Crystal record: SrAg2Al (R3m)

SrAg2Al was derived from SrAg2Zn (R3m) by replacing Zn by Al.

How was it computed?
The geometry is from r2SCAN (500 eV cutoff) under symmetry constraints. Values from the hybrid HSE06 follow a separate relaxation.

Computing times, on virtual CPUs of a shared AMD EPYC server
Method | k-points | One run
r2SCAN | 10×10×10 | 50 s on 1 CPU
r2SCAN+SOC | 10×10×10 | 2.7 min on 2 CPUs
HSE06 | 8×8×8 | 41 s on 6 CPUs
One run is the wall time to compute the 4-atom cell from scratch, at fixed geometry with those k-points, plus any analysis of its bands, orbitals and charges, which differs between methods.

The plasma energy is the unscreened one, from the bands' slopes on the Fermi surface, which was sampled on a fine grid of its own, and not on the k-mesh. It is not the plasmon's energy, which is shifted by transitions between bands. Among metals that have been measured, Drude fits to optical data mostly come within 10% of such values for simple and noble metals. They are up to about 40% lower for transition metals and their compounds, and lower still for strongly correlated ones. The mean over directions is a root mean square, and can be far from the value in any one direction: here the values in the basal plane and along c differ by a factor of up to 3.0. The resistivity is only the part that phonons cause in a perfect, ordered crystal, by the Boltzmann equation with harmonic phonons and no thermal expansion. In tests, half of 74 compounds measured 1.1 to 2 times r2SCAN's value, or 1.2 to 2.1 times PBEsol's, in part from their defects. A quarter measured more, carbides often several times as much, and a few about a third less than was computed. The mean over directions is the inverse of the mean conductivity, and is near a polycrystal's value. HSE06 tends to make a metal's bands too wide and its moments too large, so a GGA is often nearer to measurement.

Where are the atoms?
The crystal is trigonal (R3m). Its primitive cell in extended XYZ format, in Å:
4
Lattice="4.5797 0 0 -2.2899 -3.9662 0 0 2.6441 -5.5871" pbc="T T T"
Al 2.29 -1.322 -2.343
Sr 0 0 -0.035
Ag 0 0 -3.269
Ag 0 -2.644 -2.397

What is known of its stability?
At 0 K, r2SCAN finds no imaginary vibration in a supercell of 256 atoms.

What does the calculation predict?
Property | Method and value
Formation energy (eV/atom) | r2SCAN gives −0.191, HSE06 gives −0.177
Volume per atom (Å³) | r2SCAN gives 25.37, HSE06 gives 25.89
Resistivity from phonons at 300 K (mean over directions), in μΩ cm | r2SCAN gives 17.6
Drude plasma energy (mean over directions), in eV | r2SCAN gives 5.67

It has no band gap in r2SCAN. It has none in HSE06 either.